Relaxed structures: TaSn2PtSe8

The amount of Ga in TaSn2PtSe8 was varied, by putting it in place of one Sn atom (site 2 of 2) in cells of 48 and 24 atoms. In each cell the atoms and the lattice relaxed.

TaSn2PtSe8 (P3m1), relaxed in rVV10 (our DFT code):
{"group": "P3m1", "cell": {"a": 3.802, "c": 23.847}, "sites": [["Pt", "1a", 0, 0, 0.7483], ["Se", "1b", "1/3", "2/3", 0.059], ["Se", "1b", "1/3", "2/3", 0.322], ["Se", "1b", "1/3", "2/3", 0.5742], ["Se", "1b", "1/3", "2/3", 0.804], ["Se", "1c", "2/3", "1/3", 0.1834], ["Se", "1c", "2/3", "1/3", 0.4444], ["Se", "1c", "2/3", "1/3", 0.6927], ["Se", "1c", "2/3", "1/3", 0.9202], ["Sn", "1a", 0, 0, 0.2526], ["Sn", "1a", 0, 0, 0.9898], ["Ta", "1a", 0, 0, 0.5093]]}

TaSn2PtSe8 (P3m1), relaxed in rev-vdW-DF2 (CP2K):
{"group": "P3m1", "cell": {"a": 3.776, "c": 23.979}, "sites": [["Pt", "1a", 0, 0, 0.7475], ["Se", "1b", "1/3", "2/3", 0.0588], ["Se", "1b", "1/3", "2/3", 0.3223], ["Se", "1b", "1/3", "2/3", 0.5735], ["Se", "1b", "1/3", "2/3", 0.8024], ["Se", "1c", "2/3", "1/3", 0.1842], ["Se", "1c", "2/3", "1/3", 0.4455], ["Se", "1c", "2/3", "1/3", 0.6927], ["Se", "1c", "2/3", "1/3", 0.9206], ["Sn", "1a", 0, 0, 0.2532], ["Sn", "1a", 0, 0, 0.9899], ["Ta", "1a", 0, 0, 0.5095]]}

Ga substituting for Sn (site 2 of 2) in TaSn2PtSe8 (P3m1), 12.5% Ga, relaxed in r2SCAN+rVV10 (our DFT code):
{"group": "P3m1", "cell": {"a": 7.4, "c": 24.147}, "sites": [["Ga", "1a", 0, 0, 0.2542], ["Pt", "1a", 0, 0, 0.7466], ["Pt", "3d", 0.5, 0, 0.7466], ["Se", "1b", "1/3", "2/3", 0.187], ["Se", "1b", "1/3", "2/3", 0.4427], ["Se", "1b", "1/3", "2/3", 0.6923], ["Se", "1b", "1/3", "2/3", 0.9249], ["Se", "1c", "2/3", "1/3", 0.059], ["Se", "1c", "2/3", "1/3", 0.322], ["Se", "1c", "2/3", "1/3", 0.5707], ["Se", "1c", "2/3", "1/3", 0.8011], ["Se", "3d", 0.162, 0.324, 0.3194], ["Se", "3d", 0.1665, 0.333, 0.0588], ["Se", "3d", 0.1667, 0.3334, 0.8011], ["Se", "3d", 0.1667, 0.3334, 0.5709], ["Se", "3d", 0.3239, 0.162, 0.1897], ["Se", "3d", 0.3331, 0.1666, 0.4431], ["Se", "3d", 0.3333, 0.1667, 0.6923], ["Se", "3d", 0.3335, 0.1668, 0.9248], ["Sn", "1a", 0, 0, 0.992], ["Sn", "3d", 0.0001, 0.5001, 0.2543], ["Sn", "3d", 0.5001, 0.0002, 0.9922], ["Ta", "1a", 0, 0, 0.5069], ["Ta", "3d", 0.0008, 0.5004, 0.5068]]}

Ga substituting for Sn (site 2 of 2) in TaSn2PtSe8 (P3m1), 12.5% Ga, relaxed in rVV10 (our DFT code):
{"group": "P3m1", "cell": {"a": 7.578, "c": 23.694}, "sites": [["Ga", "1a", 0, 0, 0.2525], ["Pt", "1a", 0, 0, 0.7486], ["Pt", "3d", 0, 0.5, 0.7486], ["Se", "1b", "1/3", "2/3", 0.1823], ["Se", "1b", "1/3", "2/3", 0.4415], ["Se", "1b", "1/3", "2/3", 0.6924], ["Se", "1b", "1/3", "2/3", 0.9212], ["Se", "1c", "2/3", "1/3", 0.0613], ["Se", "1c", "2/3", "1/3", 0.3228], ["Se", "1c", "2/3", "1/3", 0.573], ["Se", "1c", "2/3", "1/3", 0.8049], ["Se", "3d", 0.1618, 0.3236, 0.3201], ["Se", "3d", 0.1663, 0.3325, 0.0609], ["Se", "3d", 0.1666, 0.3333, 0.5735], ["Se", "3d", 0.1667, 0.3334, 0.8049], ["Se", "3d", 0.3235, 0.1618, 0.1851], ["Se", "3d", 0.3332, 0.1666, 0.4423], ["Se", "3d", 0.3333, 0.1667, 0.6923], ["Se", "3d", 0.3338, 0.1669, 0.9209], ["Sn", "1a", 0, 0, 0.991], ["Sn", "3d", 0, 0.5, 0.2525], ["Sn", "3d", 0.5002, 0.0004, 0.9916], ["Ta", "1a", 0, 0, 0.5074], ["Ta", "3d", 0.0022, 0.5011, 0.5077]]}

Ga substituting for Sn (site 2 of 2) in TaSn2PtSe8 (P3m1), 12.5% Ga, relaxed in rev-vdW-DF2 (CP2K):
{"group": "P3m1", "cell": {"a": 7.517, "c": 23.871}, "sites": [["Ga", "1a", 0, 0, 0.2535], ["Pt", "1a", 0, 0, 0.7478], ["Pt", "3d", 0, 0.5, 0.7478], ["Se", "1b", "1/3", "2/3", 0.1834], ["Se", "1b", "1/3", "2/3", 0.4424], ["Se", "1b", "1/3", "2/3", 0.6924], ["Se", "1b", "1/3", "2/3", 0.9217], ["Se", "1c", "2/3", "1/3", 0.0611], ["Se", "1c", "2/3", "1/3", 0.3233], ["Se", "1c", "2/3", "1/3", 0.5719], ["Se", "1c", "2/3", "1/3", 0.8033], ["Se", "3d", 0.1612, 0.3224, 0.3206], ["Se", "3d", 0.1663, 0.3326, 0.0605], ["Se", "3d", 0.1666, 0.3333, 0.5724], ["Se", "3d", 0.1667, 0.3334, 0.8034], ["Se", "3d", 0.3221, 0.161, 0.1862], ["Se", "3d", 0.3332, 0.1666, 0.4431], ["Se", "3d", 0.3333, 0.1666, 0.6924], ["Se", "3d", 0.3338, 0.1669, 0.9213], ["Sn", "1a", 0, 0, 0.991], ["Sn", "3d", 0, 0.5, 0.2533], ["Sn", "3d", 0.5002, 0.0004, 0.9916], ["Ta", "1a", 0, 0, 0.5073], ["Ta", "3d", 0.0021, 0.5011, 0.5076]]}

Ga substituting for Sn (site 2 of 2) in TaSn2PtSe8 (P3m1), 25% Ga, relaxed in r2SCAN+rVV10 (our DFT code):
24
Lattice="3.6871 0 0 -1.8435 3.1931 0 0 0 48.1446" pbc="T T T"
Se 0 2.129 1.603
Se 1.844 1.064 4.629
Ga 0 0 6.097
Se 0 2.129 7.593
Se 1.844 1.064 10.441
Ta 0 0 11.984
Se 0 2.129 13.539
Se 1.844 1.064 16.481
Pt 0 0 17.801
Se 0 2.129 19.125
Se 1.844 1.064 22.166
Sn 0 0 23.791
Se 0 2.129 25.411
Se 1.844 1.064 28.584
Sn 0 0 30.205
Se 0 2.129 31.828
Se 1.844 1.064 34.866
Ta 0 0 36.416
Se 0 2.129 37.962
Se 1.844 1.064 40.897
Pt 0 0 42.217
Se 0 2.129 43.54
Se 1.844 1.064 46.497
Sn 0 0 48.133

Ga substituting for Sn (site 2 of 2) in TaSn2PtSe8 (P3m1), 25% Ga, relaxed in rVV10 (our DFT code):
24
Lattice="3.7815 0 0 -1.8908 3.2749 0 0 0 47.0187" pbc="T T T"
Sn 0 0 0.073
Se 0 2.183 1.741
Se 1.891 1.092 4.311
Ga 0 0 5.831
Se 0 2.183 7.293
Se 1.891 1.092 10.111
Ta 0 0 11.667
Se 0 2.183 13.226
Se 1.891 1.092 16.046
Pt 0 0 17.382
Se 0 2.183 18.721
Se 1.891 1.092 21.518
Sn 0 0 23.185
Se 0 2.183 24.84
Se 1.891 1.092 27.82
Sn 0 0 29.477
Se 0 2.183 31.139
Se 1.891 1.092 34.064
Ta 0 0 35.621
Se 0 2.183 37.179
Se 1.891 1.092 40.015
Pt 0 0 41.353
Se 0 2.183 42.691
Se 1.891 1.092 45.411

Ga substituting for Sn (site 2 of 2) in TaSn2PtSe8 (P3m1), 25% Ga, relaxed in rev-vdW-DF2 (CP2K):
24
Lattice="3.7509 0 0 -1.8755 3.2484 0 0 0 47.2313" pbc="T T T"
Sn 0 0 0.097
Se 0 2.166 1.768
Se 1.875 1.083 4.388
Ga 0 0 5.903
Se 0 2.166 7.37
Se 1.875 1.083 10.184
Ta 0 0 11.729
Se 0 2.166 13.277
Se 1.875 1.083 16.12
Pt 0 0 17.445
Se 0 2.166 18.775
Se 1.875 1.083 21.601
Sn 0 0 23.27
Se 0 2.166 24.929
Se 1.875 1.083 27.932
Sn 0 0 29.592
Se 0 2.166 31.257
Se 1.875 1.083 34.211
Ta 0 0 35.757
Se 0 2.166 37.304
Se 1.875 1.083 40.205
Pt 0 0 41.536
Se 0 2.166 42.864
Se 1.875 1.083 45.646
